Monoclinic SiGeS4 from first principles

This crystal was built from SiS2 (I-42d) by making a 2 + 2 superlattice of Si and Ge (110) planes.

The geometry is from r2SCAN (VASP, 500 eV cutoff) under symmetry constraints. Single-point runs followed with G0W0@r2SCAN (VASP). Values from PBEsol (VASP) follow a separate relaxation.

Computing times, on virtual CPUs of a shared Intel Xeon server
Method | k-points | One run
r2SCAN (VASP) | 4×4×3 | not given
r2SCAN (GPAW) | 4×4×3 | 3.7 min on 2 CPUs
PBEsol (VASP) | 4×4×3 | not given
HSEsol (VASP) | 2×2×2 | not given
HSE06 (VASP) | 3×3×2 | not given
G0W0@r2SCAN (VASP) | 3×3×2 | not given
evGW0@r2SCAN (VASP) | 2×2×2 | not given
G0W0+BSE (VASP) | 4×4×3 | not given
One run is the wall time to compute the 12-atom cell from scratch, at fixed geometry with those k-points, plus any analysis of its bands, orbitals and charges, which differs between methods. Semilocal runs correct the energies, forces and stresses of HSE06 (VASP) for a coarse k-mesh, and a single run's time leaves them out. The time of a method with +BSE in its name includes its semilocal bands and screening, but not the run whose gap it borrows.

The G0W0@r2SCAN k-mesh misses a band edge, which was reached by a step of 0.16 eV along the r2SCAN bands. The formation energy's elemental references include the S8 molecule.

The crystal is monoclinic, Pc (No. 7), with a = 5.938 Å, b = 7.943 Å, c = 5.936 Å, β = 96.1°. Its sites are Ge 2a (0.500, 0.129, 0.495); Si 2a (0.000, 0.622, 0.005); S 2a (0.387, 0.116, 0.126), 2a (0.890, 0.393, 0.150), 2a (0.354, 0.632, 0.113), 2a (0.869, 0.145, 0.611).

At 0 K, PBEsol finds no imaginary vibration at the zone centre.

Band gap (eV): r2SCAN gives 3.07, G0W0@r2SCAN gives 4.42, PBEsol gives 2.53
Formation energy (eV/atom): r2SCAN gives −0.585, PBEsol gives −0.503
Volume per atom (Å³): r2SCAN gives 23.20, PBEsol gives 22.53
Mean static permittivity: PBEsol gives 8.5
Bulk modulus (GPa): r2SCAN gives 27, PBEsol gives 24
Harmonic-mean electron mass (m_e): r2SCAN gives 1.013, PBEsol gives 0.952

In r2SCAN the gap is indirect; the valence edge is mainly S p; the conduction edge is mainly S p and Ge s. The self-consistent evGW0@r2SCAN in the program VASP gives a band gap of 4.60 eV. Excitons were added by the Bethe-Salpeter equation (G0W0+BSE, in VASP), on r2SCAN bands moved rigidly to the gap of G0W0@r2SCAN. A supercell's folded zone can make an indirect gap and its exciton count as direct. In tests, such excitons' binding energies lay 10 to 90% above those of published calculations. The ions are held still. In a polar crystal their screening weakens the real binding, at times severalfold if it is well under 1 eV. The equation's k-mesh and limited bands can put its refractive index 5% off, or 10% near the absorption edge. Too narrow a borrowed gap puts the excitons too low by as much, and an index too high. In G0W0+BSE, the lowest direct exciton's binding energy is 0.68 eV, the lowest bright exciton's energy is 3.92 eV and the mean refractive index at 589 nm is 2.40. The binding energy counts from the smallest direct gap, and that exciton is bright.